Relaxed structures: MgMnRu2

Biaxial strain was applied to MgMnRu2 in the (0001) plane. Positive strain is tensile. Indices refer to the conventional cell of the ordered crystal (R-3m). On the cubic axes of the simpler crystal in which Mg and Mn aren't told apart, (0001) is of the type {111}. The atoms and the rest of the lattice relaxed, so that the only stress is the imposed one.

MgMnRu2 (R-3m), -1.5% biaxial strain in the (0001) plane, spin-polarized, relaxed in PBEsol:
{"group": "R-3m", "cell": {"a": 4.166, "c": 10.438}, "sites": [["Mg", "3a", 0, 0, 0], ["Mn", "3b", 0, 0, 0.5], ["Ru", "6c", 0, 0, 0.2494]]}

MgMnRu2 (R-3m), -1.5% biaxial strain in the (0001) plane, spin-polarized, relaxed in r2SCAN:
{"group": "R-3m", "cell": {"a": 4.214, "c": 10.541}, "sites": [["Mg", "3a", 0, 0, 0], ["Mn", "3b", 0, 0, 0.5], ["Ru", "6c", 0, 0, 0.2501]]}

MgMnRu2 (R-3m), +1.5% biaxial strain in the (0001) plane, spin-polarized, relaxed in PBEsol:
{"group": "R-3m", "cell": {"a": 4.293, "c": 10.23}, "sites": [["Mg", "3a", 0, 0, 0], ["Mn", "3b", 0, 0, 0.5], ["Ru", "6c", 0, 0, 0.2517]]}

MgMnRu2 (R-3m), +1.5% biaxial strain in the (0001) plane, spin-polarized, relaxed in r2SCAN:
{"group": "R-3m", "cell": {"a": 4.343, "c": 10.367}, "sites": [["Mg", "3a", 0, 0, 0], ["Mn", "3b", 0, 0, 0.5], ["Ru", "6c", 0, 0, 0.252]]}

MgMnRu2 (R-3m), +3% biaxial strain in the (0001) plane, spin-polarized, relaxed in PBEsol:
{"group": "R-3m", "cell": {"a": 4.357, "c": 10.145}, "sites": [["Mg", "3a", 0, 0, 0], ["Mn", "3b", 0, 0, 0.5], ["Ru", "6c", 0, 0, 0.2529]]}

MgMnRu2 (R-3m), +3% biaxial strain in the (0001) plane, spin-polarized, relaxed in r2SCAN:
{"group": "R-3m", "cell": {"a": 4.407, "c": 10.299}, "sites": [["Mg", "3a", 0, 0, 0], ["Mn", "3b", 0, 0, 0.5], ["Ru", "6c", 0, 0, 0.2529]]}

MgMnRu2 (R-3m), +3% biaxial strain in the (0001) plane, other dimensions held, spin-polarized, relaxed in PBEsol:
{"group": "R-3m", "cell": {"a": 4.357, "c": 10.327}, "sites": [["Mg", "3a", 0, 0, 0], ["Mn", "3b", 0, 0, 0.5], ["Ru", "6c", 0, 0, 0.2523]]}

MgMnRu2 (R-3m), +3% biaxial strain in the (0001) plane, other dimensions held, spin-polarized, relaxed in r2SCAN:
{"group": "R-3m", "cell": {"a": 4.407, "c": 10.446}, "sites": [["Mg", "3a", 0, 0, 0], ["Mn", "3b", 0, 0, 0.5], ["Ru", "6c", 0, 0, 0.2527]]}
